Trigonal KAgReCl6 from first principles

This crystal was built from KAgOsCl6 (P312) by replacing Os by Re.

PBEsol: plane-wave DFT (VASP), gave the structure
PBEsol+SOC: plane-wave DFT (VASP), at the PBEsol geometry
PET-OMat-S: machine-learned potential, relaxed for itself
LDA: plane-wave DFT (GPAW), at the PBEsol geometry

Computing times, on virtual CPUs of a shared Intel Xeon server
Method | k-points | One run
PBEsol (VASP) | 5×5×5 | not given
PBEsol+SOC (VASP) | 5×5×5 | not given
LDA (GPAW) | 5×5×5 | 3.4 min on 4 CPUs
r2SCAN0 (VASP) | 3×3×3 | not given
HSE06 (VASP) | 6×6×6 | not given
HSE06 (Quantum ESPRESSO) | 3×3×3 | not given
PET-OMat-S | n/a | under 1 s on 1 CPU
One run is the wall time to compute the 9-atom cell from scratch, at fixed geometry with those k-points, plus any analysis of its bands, orbitals and charges, which differs between methods. HSE06 (VASP) takes its exact exchange from every second k-point along each axis.

The spins were started parallel, and another order may lie lower.

{"space_group": "P312 (No. 149)", "abc_angstrom": [6.702, 6.702, 6.557], "angles": [90, 90, 120], "sites": [["Cl", "6l", 0.6513, 0.0394, 0.2932], ["K", "1a", 0, 0, 0], ["Ag", "1d", 0.3333, 0.6667, 0.5], ["Re", "1f", 0.6667, 0.3333, 0.5]]}

K has 6 Cl at 3.14 Å; Re has 6 Cl at 2.35 Å; Ag has 6 Cl at 2.70 Å.

Property | Method and value
Band gap (eV) | PBEsol+SOC gives 0.63, LDA gives 0.44
Formation energy (eV/atom) | PBEsol gives −0.903, PET-OMat-S gives −1.087
Spin moment per atom (μB) | PBEsol gives 0.33, PBEsol+SOC gives 0.32, LDA gives 0.33
Volume per atom (Å³) | PBEsol gives 28.34, PET-OMat-S gives 30.44
Bulk modulus (GPa) | PBEsol gives 15, PET-OMat-S gives 14
Shear modulus (GPa) | PBEsol gives 5, PET-OMat-S gives 5
Debye temperature from elasticity (K) | PBEsol gives 128, PET-OMat-S gives 128
Highest TO phonon at Γ (cm⁻¹) | PBEsol gives 344, PET-OMat-S gives 326

At 0 K, PBEsol finds no imaginary vibration at the zone centre.